FePb2TaS6 (Fm-3m)

FePb2TaS6 was modelled from ScPb2TaO6 (Fm-3m) by replacing Sc by Fe, then replacing O by S.

How was it computed?
Structure relaxed by PBE in the program VASP. Also run on that structure: r2SCAN (VASP).

Computing times, on virtual CPUs of a shared server
Method | k-points | One run
PBE (VASP) | 7×7×7 | 2.9 min on 4 CPUs
r2SCAN (VASP) | 7×7×7 | 5.1 min on 4 CPUs
One run is the wall time to compute the 10-atom cell from scratch, at fixed geometry with those k-points, plus any analysis of its bands, orbitals and charges, which differs between methods.

A machine-learned potential finds that this structure, once disturbed, distorts and gains at least 159 meV per atom. The density of states is a broadened average over interpolated bands, and can be 20% or more from the value at the Fermi level itself. The formation energy's elemental references include the S8 molecule. The spins were started parallel, and another order may lie lower.

Where are the atoms?
The crystal is cubic (Fm-3m). Its primitive cell in JSON:
{"lattice_angstrom": [[0.0, 4.78, 4.78], [4.78, 0.0, 4.78], [4.78, 4.78, 0.0]], "species": ["S", "S", "S", "S", "S", "S", "Fe", "Ta", "Pb", "Pb"], "fractional": [[0.2473, 0.2473, 0.7527], [0.7527, 0.7527, 0.2473], [0.7527, 0.2473, 0.7527], [0.2473, 0.7527, 0.2473], [0.2473, 0.7527, 0.7527], [0.7527, 0.2473, 0.2473], [0.0, 0.0, 0.0], [0.5, 0.5, 0.5], [0.25, 0.25, 0.25], [0.75, 0.75, 0.75]]}

What does the calculation predict?
Property | Method and value
Formation energy (eV/atom) | PBE gives −0.340
Spin moment per atom (μB) | PBE gives 0.43, r2SCAN gives 0.50
Volume per atom (Å³) | PBE gives 21.84
Density of states at E_F (states/eV per atom) | PBE gives 0.61, r2SCAN gives 0.28

It has no band gap in PBE, and the states at the Fermi level are mainly Fe d and S p.